Monoclinic Hg3ZnTe4 from first principles

Hg3ZnTe4 was derived from Hg3ZnTe4 (I-42m) by rearranging the Zn and Hg atoms into a pattern of space group Pc.

Structure relaxed by r2SCAN in the program VASP. Also run on that structure: the hybrid HSE06 (VASP). Relaxed separately: PBEsol (GPAW) and the machine-learned potential MACE-MPA-0.

Computing times, on virtual CPUs of a shared Intel Xeon server
Method | k-points | One run
r2SCAN (VASP) | 3×3×3 | not given
r2SCAN (GPAW) | 3×3×3 | 43 min on 8 CPUs
PBEsol (GPAW) | 3×3×3 | 4.7 min on 6 CPUs
SCAN+rVV10 (VASP) | 3×3×3 | not given
mBJ (VASP) | 3×3×3 | not given
HSE06 (VASP) | 2×2×2 | not given
HSEsol (VASP) | 2×2×2 | not given
MACE-MPA-0 | n/a | under 1 s on 1 CPU
One run is the wall time to compute the 16-atom cell from scratch, at fixed geometry with those k-points, plus any analysis of its bands, orbitals and charges, which differs between methods.

Spin-orbit coupling is left out of the properties listed below, though the crystal holds Hg and Te.

data_Hg3ZnTe4
_symmetry_space_group_name_H-M 'Pc'
_symmetry_Int_Tables_number 7
_cell_length_a 7.913
_cell_length_b 9.142
_cell_length_c 7.896
_cell_angle_alpha 90
_cell_angle_beta 109.29
_cell_angle_gamma 90
loop_
_atom_site_label
_atom_site_fract_x
_atom_site_fract_y
_atom_site_fract_z
Zn1 0.5027 0.3802 0.0002
Hg1 0.9972 0.1327 0.9984
Te1 0.6161 0.3873 0.3613
Te2 0.1216 0.1235 0.3764
Te3 0.1459 0.6236 0.3789
Te4 0.6187 0.1375 0.8845
Hg2 0.9967 0.3788 0.4988
Hg3 0.5011 0.1299 0.5015

Zn has 4 Te at 2.67 to 2.69 Å; Hg has 4 Te at 2.82 to 2.87 Å.

Band gap (eV): r2SCAN gives 0.00, HSE06 gives 0.37, PBEsol gives 0.00
Formation energy (eV/atom): r2SCAN gives −0.275, PBEsol gives −0.218, MACE-MPA-0 gives −0.258
Volume per atom (Å³): r2SCAN gives 33.70, PBEsol gives 32.68, MACE-MPA-0 gives 35.12
Bulk modulus (GPa): MACE-MPA-0 gives 36

It has no band gap in r2SCAN.

At 0 K, MACE-MPA-0 finds no imaginary vibration in a supercell of 64 atoms. In r2SCAN another ordering, of space group Fmm2, lies 4 meV/atom lower.